Magnetic moments of CsFeRhF6 (Imma)

The starting structure is that of CsFeCrF6 (Imma), with Cr replaced by Rh.

Method
VASP relaxed the atoms and the lattice in PBE+U, with PBE PAW potentials (F, Fe_pv, Rh_pv, Cs_sv), a 520 eV cutoff, Gaussian smearing of 0.05 eV, U = 5.3 eV on Fe d and 4×4×4 k-points along the computed cell's own vectors. r2SCAN was run once at that geometry, with no U, from the same starting spins. The spins are collinear and spin–orbit coupling is left out, so no moment has an orbital part. An atom's moment is the part within a sphere round it, so the atoms' moments needn't add up to the cell's. In a test, such moments on V to Ni lay typically 0.2 to 0.4 μB from measured ordered moments. In a test, a search of spin orders like the one below ended with antiparallel spins for three in four known antiferromagnets, and with parallel ones for seven in eight ferromagnets.

Computing times, on virtual CPUs of a shared Intel Xeon server
Method | k-points | Work | Runs | Total CPU time
PBE+U (VASP) | 4×4×4 | 1 cell of 18 atoms, relaxed | 3 | 5.5 h
r2SCAN (VASP) | 4×4×4 | 1 cell of 18 atoms, fixed geometry | 1 | 3 h
A total includes any relaxation, mostly from another method's geometry, and further runs for band edges, spin states, other properties or references, whose cells and meshes can differ.

The PBE+U formation energy is against the pure elements, each relaxed by the same method but with no U on Fe. It includes the fitted corrections of Wang et al. (2021) that the Materials Project uses: −0.462 eV for each F and −2.256 eV for each Fe. In a test on known compounds, such values lay typically 0.05 eV per atom from measured enthalpies, and over 0.18 in one case of ten. It doesn't show whether the crystal is stable against other compounds.

Results
Net spin moment of the 18-atom cell: PBE+U gives 8.00 μB, r2SCAN gives 8.00 μB
Formation energy: PBE+U gives −2.457 eV/atom
Volume: PBE+U gives 16.86 Å³ per atom

In PBE+U the state given has parallel spins, and a gap at the computed k-points. Its spins started with sizes of 5 μB on Fe and 1 μB on Rh. The crystal was first relaxed from a start with parallel spins, and one other pattern of signs was then tried at that geometry. The first state is the one given. The other had antiparallel spins that cancel, and lay 2 meV per atom of Fe above it. So small a difference leaves the true order open. The relaxation kept the symmetry of the atoms and their starting spins. Any distortions of under 0.02 Å were then averaged out.

Structure
The crystal is orthorhombic (Imma). Its 18-atom cell in extended XYZ format, in Å:
18
Lattice="-3.7424 3.7425 5.4159 3.7424 -3.7425 5.4159 3.7424 3.7425 -5.4159" pbc="T T T"
F 0 1.871 3.457
F 3.742 -1.871 4.63
F 1.558 3.324 1.369
F 5.927 0.419 1.369
F 1.558 0.419 1.369
F 2.185 -0.419 6.785
F 3.742 1.871 1.959
F 0 5.614 0.786
F 2.185 0.419 4.047
F -2.185 3.324 4.047
F 2.185 3.324 4.047
F 1.558 4.161 -1.369
Fe 0 0 0
Fe 0 3.742 0
Rh -1.871 1.871 2.708
Rh 1.871 1.871 2.708
Cs 3.742 1.871 -1.411
Cs 0 1.871 6.827

Spin moments in μB, in the same order of atoms:
PBE+U: 0.00 0.05 0.02 0.02 0.02 0.02 0.00 0.05 0.02 0.02 0.02 0.02 3.79 3.79 0.01 0.01 0.00 0.00
r2SCAN: −0.01 0.09 0.04 0.04 0.04 0.04 −0.01 0.09 0.04 0.04 0.04 0.04 3.83 3.83 −0.14 −0.14 0.00 0.00